Relaxed structures: AlNbO4

In AlNbO4, one O atom in 32 (next to 1 Al and 2 Nb) was replaced by N or Cl. All runs used one cell of 48 atoms, in which the atoms and the lattice relaxed.

N substituting for O (next to 1 Al and 2 Nb) in AlNbO4 (Pbcn), 1 in 32, spin-polarized, relaxed in r2SCAN:
48
Lattice="-4.5009 0.0006 4.7763 4.4768 0.0082 4.7536 0.0096 11.3142 0.0104" pbc="T T T"
Nb -0.002 1.888 1.186
Al -0.005 4.903 1.192
O -1.191 0.657 2.02
O -1.018 3.54 2.002
O -1.033 6.303 2.018
O -1.21 9.202 2.033
O 1.04 5.013 2.745
O 1.224 2.118 2.758
O 1.04 7.768 2.78
O 1.206 10.672 2.76
Al -2.245 0.746 3.576
Al 2.228 0.761 3.57
Nb -2.247 3.761 3.583
Nb 2.236 3.77 3.567
Al 0.002 6.409 3.571
Nb -0.005 9.435 3.576
O -1.241 2.116 4.385
O 3.25 2.123 4.372
O -1.055 5.013 4.393
O 3.443 4.991 4.382
O -1.018 7.771 4.395
N 3.473 7.815 4.401
O -1.196 10.666 4.427
O 3.281 10.706 4.412
O -3.298 0.649 5.137
O 1.186 0.659 5.128
O 1.001 3.538 5.141
O -3.47 6.316 5.141
O 1.026 6.289 5.131
O -3.479 3.548 5.154
O -3.266 9.202 5.167
O 1.222 9.198 5.164
Nb -0.011 1.886 5.963
Al -0.017 4.895 5.952
Nb -2.26 7.546 5.954
Nb 2.179 7.524 6.005
Al -2.254 10.576 5.977
Al 2.243 10.565 5.964
O -1.217 0.649 6.79
O -1.032 3.543 6.763
O -1.056 6.306 6.772
O -1.239 9.201 6.796
O 1.213 2.124 7.526
O 1.03 5.019 7.507
O 1.224 10.695 7.51
O 1.013 7.796 7.55
Al -0.015 6.399 8.321
Nb -0.029 9.483 8.351

N substituting for O (next to 1 Al and 2 Nb) in AlNbO4 (Pbcn), 1 in 32, spin-polarized, relaxed in PBEsol:
48
Lattice="-4.4925 -0.0008 4.7769 4.4721 0.0084 4.7577 0.0116 11.3065 0.0089" pbc="T T T"
Nb 0 1.896 1.187
Al -0.005 4.902 1.192
O -1.184 0.659 2.017
O -1.018 3.532 2.004
O -1.035 6.301 2.018
O -1.204 9.187 2.034
O 1.043 5.004 2.748
O 1.222 2.122 2.758
O 1.04 7.768 2.781
O 1.205 10.661 2.763
Al -2.241 0.743 3.576
Al 2.23 0.76 3.573
Nb -2.244 3.749 3.582
Nb 2.235 3.759 3.569
Al 0.003 6.402 3.573
Nb 0 9.419 3.573
O -1.233 2.118 4.388
O 3.251 2.128 4.377
O -1.056 5.004 4.394
O 3.436 4.985 4.383
O -1.018 7.771 4.4
N 3.469 7.819 4.415
O -1.188 10.651 4.425
O 3.285 10.692 4.41
O -3.292 0.654 5.14
O 1.184 0.662 5.133
O 1.004 3.529 5.142
O -3.463 6.32 5.145
O 1.028 6.287 5.136
O -3.469 3.54 5.153
O -3.26 9.192 5.166
O 1.223 9.184 5.161
Nb -0.009 1.893 5.964
Al -0.014 4.891 5.955
Nb -2.248 7.55 5.958
Nb 2.186 7.526 5.995
Al -2.247 10.57 5.978
Al 2.246 10.558 5.964
O -1.209 0.652 6.789
O -1.031 3.533 6.768
O -1.055 6.305 6.774
O -1.233 9.185 6.796
O 1.212 2.128 7.528
O 1.034 5.01 7.514
O 1.224 10.681 7.514
O 1.015 7.798 7.552
Al -0.011 6.398 8.326
Nb -0.018 9.459 8.354

Cl substituting for O (next to 1 Al and 2 Nb) in AlNbO4 (Pbcn), 1 in 32, relaxed in r2SCAN:
48
Lattice="-4.601 -0.0198 4.8711 4.4742 -0.0034 4.7526 0.0207 11.2942 -0.0274" pbc="T T T"
Nb -0.053 1.881 1.187
Al 0.022 4.881 1.203
O -1.201 0.626 2.038
O -0.953 3.49 1.986
O -1.399 9.137 2.028
O -1.067 6.238 2.057
O 1.269 2.121 2.748
O 0.908 7.807 2.738
O 1.196 10.632 2.709
O 1.062 5.029 2.764
Al -2.241 0.742 3.646
Al 2.197 0.745 3.569
Nb 2.183 3.72 3.6
Al 0.013 6.398 3.616
Nb 0.031 9.408 3.603
Nb -2.274 3.7 3.711
Cl 3.161 7.751 4.278
O -1.246 2.099 4.425
O 3.276 2.082 4.351
O 3.486 4.925 4.364
O -1.041 4.983 4.405
O -1.137 7.712 4.383
O -1.262 10.632 4.419
O 3.249 10.663 4.391
O 1.159 0.672 5.133
O 1.032 3.539 5.143
O -3.367 0.648 5.189
O -3.496 3.54 5.216
O -3.568 6.261 5.219
O 0.973 6.334 5.218
O -3.38 9.197 5.161
O 1.067 9.2 5.217
Al 2.186 10.558 5.93
Al -0.034 4.866 5.974
Nb -2.303 7.527 5.963
Al -2.335 10.551 5.976
Nb -0.08 1.86 6.084
Nb 2.056 7.465 6.38
O -1.017 3.482 6.781
O -1.126 6.241 6.798
O -1.322 9.172 6.793
O -1.287 0.588 6.885
O 1.035 4.994 7.516
O 1.171 10.756 7.49
O 1.226 2.116 7.57
O 0.795 7.751 7.744
Nb -0.054 9.618 8.334
Al -0.055 6.166 8.376

Cl substituting for O (next to 1 Al and 2 Nb) in AlNbO4 (Pbcn), 1 in 32, relaxed in PBEsol:
48
Lattice="-4.5774 -0.0115 4.8597 4.4663 -0.0036 4.7557 0.01 11.2947 -0.018" pbc="T T T"
Nb -0.033 1.895 1.169
Al 0.01 4.877 1.211
O -1.188 0.643 2.03
O -0.98 3.494 2.011
O -1.38 9.138 2.037
O -1.065 6.251 2.057
O 1.249 2.119 2.747
O 0.934 7.806 2.727
O 1.185 10.618 2.722
O 1.055 5.024 2.771
Al 2.195 0.742 3.56
Al -2.223 0.753 3.634
Nb 2.193 3.711 3.574
Al 0.017 6.405 3.618
Nb 0.016 9.397 3.625
Nb -2.251 3.705 3.681
Cl 3.146 7.757 4.288
O -1.241 2.117 4.427
O 3.26 2.091 4.356
O 3.458 4.925 4.38
O -1.047 4.993 4.406
O -1.118 7.735 4.382
O -1.25 10.638 4.421
O 3.248 10.661 4.395
O 1.159 0.669 5.135
O 1.011 3.521 5.145
O -3.351 0.654 5.181
O -3.498 3.531 5.209
O -3.549 6.27 5.215
O 0.979 6.343 5.224
O -3.361 9.193 5.155
O 1.075 9.187 5.231
Al 2.196 10.56 5.939
Al -0.035 4.868 5.972
Nb -2.311 7.539 5.974
Al -2.325 10.558 5.983
Nb -0.051 1.88 6.061
Nb 2.052 7.479 6.381
O -1.039 3.495 6.803
O -1.126 6.259 6.796
O -1.298 9.177 6.8
O -1.268 0.611 6.868
O 1.036 4.994 7.517
O 1.175 10.757 7.498
O 1.216 2.122 7.567
O 0.797 7.762 7.755
Nb -0.044 9.611 8.327
Al -0.054 6.172 8.375
